Relaxed structures: Sr2Mg6Zn3

One point defect at a time was put into Sr2Mg6Zn3: Mg vacancy (8-fold site); Sr vacancy. The perfect cell has 33 atoms. Its lattice was held, and the atoms relaxed.

Sr2Mg6Zn3 (P31m), relaxed in r2SCAN:
{"group": "P31m", "cell": {"a": 8.576, "c": 4.448}, "sites": [["Mg", "3c", 0, 0.2912, 0.4999], ["Mg", "3c", 0, 0.7962, 0.0003], ["Sr", "2b", "1/3", "2/3", 0.9995], ["Zn", "3c", 0, 0.6146, 0.5002]]}

Sr2Mg6Zn3 (P31m), relaxed in PBEsol:
{"group": "P31m", "cell": {"a": 8.501, "c": 4.418}, "sites": [["Mg", "3c", 0, 0.2906, 0.4999], ["Mg", "3c", 0, 0.7955, 0.0003], ["Sr", "2b", "1/3", "2/3", 0.9994], ["Zn", "3c", 0, 0.6124, 0.5002]]}

A neutral Mg vacancy (8-fold site) in Sr2Mg6Zn3 (P31m), 33-atom cell, relaxed in r2SCAN:
32
Lattice="8.5763 0 4.4477 -4.2881 7.4273 4.4477 -4.2881 -7.4273 4.4477" pbc="T T T"
Mg -1.308 -2.224 2.232
Mg 2.58 0.02 2.232
Mg -1.287 2.23 2.213
Mg 0.862 -1.492 4.339
Mg -1.762 0.009 4.387
Mg 0.873 1.53 4.387
Mg -3.428 -5.875 4.506
Mg 6.802 0.032 4.506
Mg -3.434 5.948 4.551
Zn 1.632 -2.827 6.606
Mg -1.196 -2.112 6.581
Mg 2.427 -0.02 6.581
Mg 3.051 -5.285 6.686
Zn -2.603 -4.493 6.678
Zn -3.281 -0.043 6.673
Zn 5.192 0.008 6.678
Mg -1.209 2.093 6.667
Zn 1.677 2.82 6.673
Zn -2.598 4.5 6.671
Mg -6.089 -0.004 6.767
Mg 3.048 5.271 6.767
Sr 0.024 -4.804 8.879
Sr -4.27 -2.47 8.908
Sr 4.148 -2.423 8.879
Mg -1.662 -0.102 8.902
Mg 0.919 1.388 8.902
Sr -4.25 2.456 8.899
Sr 4.275 2.463 8.908
Sr -0.002 4.908 8.899
Zn -3.242 -0.018 11.116
Zn 1.637 2.798 11.116
Zn 1.597 -2.765 11.15

A neutral Mg vacancy (8-fold site) in Sr2Mg6Zn3 (P31m), 33-atom cell, relaxed in PBEsol:
32
Lattice="8.5012 0 4.4176 -4.2506 7.3623 4.4176 -4.2506 -7.3623 4.4176" pbc="T T T"
Mg -1.267 -2.184 2.215
Mg 2.525 0.006 2.215
Mg -1.274 2.207 2.192
Mg 0.865 -1.498 4.359
Mg -1.746 0.008 4.376
Mg 0.866 1.516 4.376
Mg -3.39 -5.835 4.458
Mg 6.748 0.018 4.458
Mg -3.39 5.872 4.465
Mg 3.017 -5.226 6.638
Zn -2.585 -4.453 6.632
Zn 1.62 -2.806 6.646
Mg -1.18 -2.099 6.594
Zn -3.268 -0.034 6.636
Mg 2.408 -0.028 6.594
Zn 5.149 0.012 6.632
Mg -1.21 2.096 6.633
Zn 1.664 2.813 6.636
Zn -2.582 4.472 6.625
Mg -6.034 -0.009 6.668
Mg 3.025 5.222 6.668
Sr 0.011 -4.81 8.819
Sr -4.239 -2.448 8.838
Sr 4.16 -2.414 8.819
Mg -1.654 -0.086 8.847
Mg 0.901 1.389 8.847
Sr -4.223 2.439 8.845
Sr 4.24 2.447 8.838
Sr -0.001 4.877 8.845
Zn 1.585 -2.746 10.978
Zn -3.247 -0.019 11.038
Zn 1.64 2.802 11.038

A neutral Sr vacancy in Sr2Mg6Zn3 (P31m), 33-atom cell, relaxed in r2SCAN:
{"group": "R3", "cell": {"a": 14.855, "c": 13.343}, "sites": [["Mg", "9b", 0.0604, 0.2649, 0.3366], ["Mg", "9b", 0.0624, 0.2435, 0.0018], ["Mg", "9b", 0.0634, 0.4664, 0.3283], ["Mg", "9b", 0.1936, 0.4276, 0.166], ["Mg", "9b", 0.1937, 0.4272, 0.8384], ["Mg", "9b", 0.1964, 0.434, 0.496], ["Sr", "3a", 0, 0, 0.333], ["Sr", "3a", 0, 0, 0.6639], ["Sr", "9b", 0.0005, 0.6669, 0.3335], ["Zn", "9b", 0.0755, 0.8713, 0.498], ["Zn", "9b", 0.0759, 0.8673, 0.177], ["Zn", "9b", 0.0769, 0.8688, 0.8253]]}

A neutral Sr vacancy in Sr2Mg6Zn3 (P31m), 33-atom cell, relaxed in PBEsol:
{"group": "R3", "cell": {"a": 14.725, "c": 13.253}, "sites": [["Mg", "9b", 0.0594, 0.2646, 0.6703], ["Mg", "9b", 0.0618, 0.2393, 0.3354], ["Mg", "9b", 0.0625, 0.4665, 0.6611], ["Mg", "9b", 0.1925, 0.4259, 0.1728], ["Mg", "9b", 0.193, 0.4266, 0.4996], ["Mg", "9b", 0.1959, 0.4339, 0.828], ["Sr", "3a", 0, 0, 0.6672], ["Sr", "3a", 0, 0, 0.9961], ["Sr", "9b", 0.0003, 0.6668, 0.6669], ["Zn", "9b", 0.074, 0.8666, 0.5117], ["Zn", "9b", 0.0743, 0.8704, 0.831], ["Zn", "9b", 0.0753, 0.8679, 0.1577]]}
